Relaxed structures: Ti6IrBi

Biaxial strain was applied to Ti6IrBi in the (001) plane. Positive strain is tensile. The atoms and the rest of the lattice relaxed, so that the only stress is the imposed one.

Ti6IrBi (Pm-3), +0.5% biaxial strain in the (001) plane, relaxed in r2SCAN:
{"group": "Pmmm", "cell": {"a": 5.114, "b": 5.16, "c": 5.16}, "sites": [["Bi", "1h", 0.5, 0.5, 0.5], ["Ir", "1a", 0, 0, 0], ["Ti", "2j", 0.2341, 0, 0.5], ["Ti", "2o", 0.5, 0.2345, 0], ["Ti", "2r", 0, 0.5, 0.2338]]}

Ti6IrBi (Pm-3), +0.5% biaxial strain in the (001) plane, relaxed in PBEsol:
{"group": "Pmmm", "cell": {"a": 5.067, "b": 5.113, "c": 5.113}, "sites": [["Bi", "1h", 0.5, 0.5, 0.5], ["Ir", "1a", 0, 0, 0], ["Ti", "2j", 0.2342, 0, 0.5], ["Ti", "2o", 0.5, 0.2347, 0], ["Ti", "2r", 0, 0.5, 0.2338]]}

Ti6IrBi (Pm-3), +0.5% biaxial strain in the (001) plane, relaxed in HISS:
{"group": "Pmmm", "cell": {"a": 5.093, "b": 5.135, "c": 5.135}, "sites": [["Bi", "1h", 0.5, 0.5, 0.5], ["Ir", "1a", 0, 0, 0], ["Ti", "2j", 0.2354, 0, 0.5], ["Ti", "2o", 0.5, 0.2358, 0], ["Ti", "2r", 0, 0.5, 0.2353]]}

Ti6IrBi (Pm-3), +0.5% biaxial strain in the (001) plane, relaxed in HSE06:
{"group": "Pmmm", "cell": {"a": 5.105, "b": 5.149, "c": 5.149}, "sites": [["Bi", "1h", 0.5, 0.5, 0.5], ["Ir", "1a", 0, 0, 0], ["Ti", "2j", 0.2344, 0, 0.5], ["Ti", "2o", 0.5, 0.2349, 0], ["Ti", "2r", 0, 0.5, 0.2343]]}

Ti6IrBi (Pm-3), +1% biaxial strain in the (001) plane, relaxed in r2SCAN:
{"group": "Pmmm", "cell": {"a": 5.095, "b": 5.185, "c": 5.185}, "sites": [["Bi", "1h", 0.5, 0.5, 0.5], ["Ir", "1a", 0, 0, 0], ["Ti", "2j", 0.2341, 0, 0.5], ["Ti", "2o", 0.5, 0.235, 0], ["Ti", "2r", 0, 0.5, 0.2335]]}

Ti6IrBi (Pm-3), +1% biaxial strain in the (001) plane, relaxed in PBEsol:
{"group": "Pmmm", "cell": {"a": 5.046, "b": 5.138, "c": 5.138}, "sites": [["Bi", "1h", 0.5, 0.5, 0.5], ["Ir", "1a", 0, 0, 0], ["Ti", "2j", 0.2343, 0, 0.5], ["Ti", "2o", 0.5, 0.2351, 0], ["Ti", "2r", 0, 0.5, 0.2334]]}

Ti6IrBi (Pm-3), +1% biaxial strain in the (001) plane, relaxed in HISS:
{"group": "Pmmm", "cell": {"a": 5.075, "b": 5.16, "c": 5.16}, "sites": [["Bi", "1h", 0.5, 0.5, 0.5], ["Ir", "1a", 0, 0, 0], ["Ti", "2j", 0.2353, 0, 0.5], ["Ti", "2o", 0.5, 0.2361, 0], ["Ti", "2r", 0, 0.5, 0.2351]]}

Ti6IrBi (Pm-3), +1% biaxial strain in the (001) plane, relaxed in HSE06:
{"group": "Pmmm", "cell": {"a": 5.088, "b": 5.174, "c": 5.174}, "sites": [["Bi", "1h", 0.5, 0.5, 0.5], ["Ir", "1a", 0, 0, 0], ["Ti", "2j", 0.2343, 0, 0.5], ["Ti", "2o", 0.5, 0.2353, 0], ["Ti", "2r", 0, 0.5, 0.2341]]}

Ti6IrBi (Pm-3), +1.5% biaxial strain in the (001) plane, relaxed in r2SCAN:
{"group": "Pmmm", "cell": {"a": 5.075, "b": 5.211, "c": 5.211}, "sites": [["Bi", "1h", 0.5, 0.5, 0.5], ["Ir", "1a", 0, 0, 0], ["Ti", "2j", 0.2342, 0, 0.5], ["Ti", "2o", 0.5, 0.2354, 0], ["Ti", "2r", 0, 0.5, 0.2332]]}

Ti6IrBi (Pm-3), +1.5% biaxial strain in the (001) plane, relaxed in PBEsol:
{"group": "Pmmm", "cell": {"a": 5.025, "b": 5.164, "c": 5.164}, "sites": [["Bi", "1h", 0.5, 0.5, 0.5], ["Ir", "1a", 0, 0, 0], ["Ti", "2j", 0.2344, 0, 0.5], ["Ti", "2o", 0.5, 0.2357, 0], ["Ti", "2r", 0, 0.5, 0.233]]}

Ti6IrBi (Pm-3), +1.5% biaxial strain in the (001) plane, relaxed in HISS:
{"group": "Pmmm", "cell": {"a": 5.058, "b": 5.186, "c": 5.186}, "sites": [["Bi", "1h", 0.5, 0.5, 0.5], ["Ir", "1a", 0, 0, 0], ["Ti", "2j", 0.2352, 0, 0.5], ["Ti", "2o", 0.5, 0.2364, 0], ["Ti", "2r", 0, 0.5, 0.235]]}

Ti6IrBi (Pm-3), +1.5% biaxial strain in the (001) plane, relaxed in HSE06:
{"group": "Pmmm", "cell": {"a": 5.071, "b": 5.2, "c": 5.2}, "sites": [["Bi", "1h", 0.5, 0.5, 0.5], ["Ir", "1a", 0, 0, 0], ["Ti", "2j", 0.2342, 0, 0.5], ["Ti", "2o", 0.5, 0.2357, 0], ["Ti", "2r", 0, 0.5, 0.2338]]}

Ti6IrBi (Pm-3), +1.5% biaxial strain in the (001) plane, other dimensions held, relaxed in r2SCAN:
{"group": "Pmmm", "cell": {"a": 5.134, "b": 5.211, "c": 5.211}, "sites": [["Bi", "1h", 0.5, 0.5, 0.5], ["Ir", "1a", 0, 0, 0], ["Ti", "2j", 0.2342, 0, 0.5], ["Ti", "2o", 0.5, 0.2348, 0], ["Ti", "2r", 0, 0.5, 0.2336]]}

Ti6IrBi (Pm-3), +1.5% biaxial strain in the (001) plane, other dimensions held, relaxed in PBEsol:
{"group": "Pmmm", "cell": {"a": 5.088, "b": 5.164, "c": 5.164}, "sites": [["Bi", "1h", 0.5, 0.5, 0.5], ["Ir", "1a", 0, 0, 0], ["Ti", "2j", 0.2342, 0, 0.5], ["Ti", "2o", 0.5, 0.2349, 0], ["Ti", "2r", 0, 0.5, 0.2335]]}

Ti6IrBi (Pm-3), +1.5% biaxial strain in the (001) plane, other dimensions held, relaxed in HISS:
{"group": "Pmmm", "cell": {"a": 5.109, "b": 5.186, "c": 5.186}, "sites": [["Bi", "1h", 0.5, 0.5, 0.5], ["Ir", "1a", 0, 0, 0], ["Ti", "2j", 0.2354, 0, 0.5], ["Ti", "2o", 0.5, 0.236, 0], ["Ti", "2r", 0, 0.5, 0.2352]]}

Ti6IrBi (Pm-3), +1.5% biaxial strain in the (001) plane, other dimensions held, relaxed in HSE06:
{"group": "Pmmm", "cell": {"a": 5.123, "b": 5.2, "c": 5.2}, "sites": [["Bi", "1h", 0.5, 0.5, 0.5], ["Ir", "1a", 0, 0, 0], ["Ti", "2j", 0.2343, 0, 0.5], ["Ti", "2o", 0.5, 0.2351, 0], ["Ti", "2r", 0, 0.5, 0.2341]]}
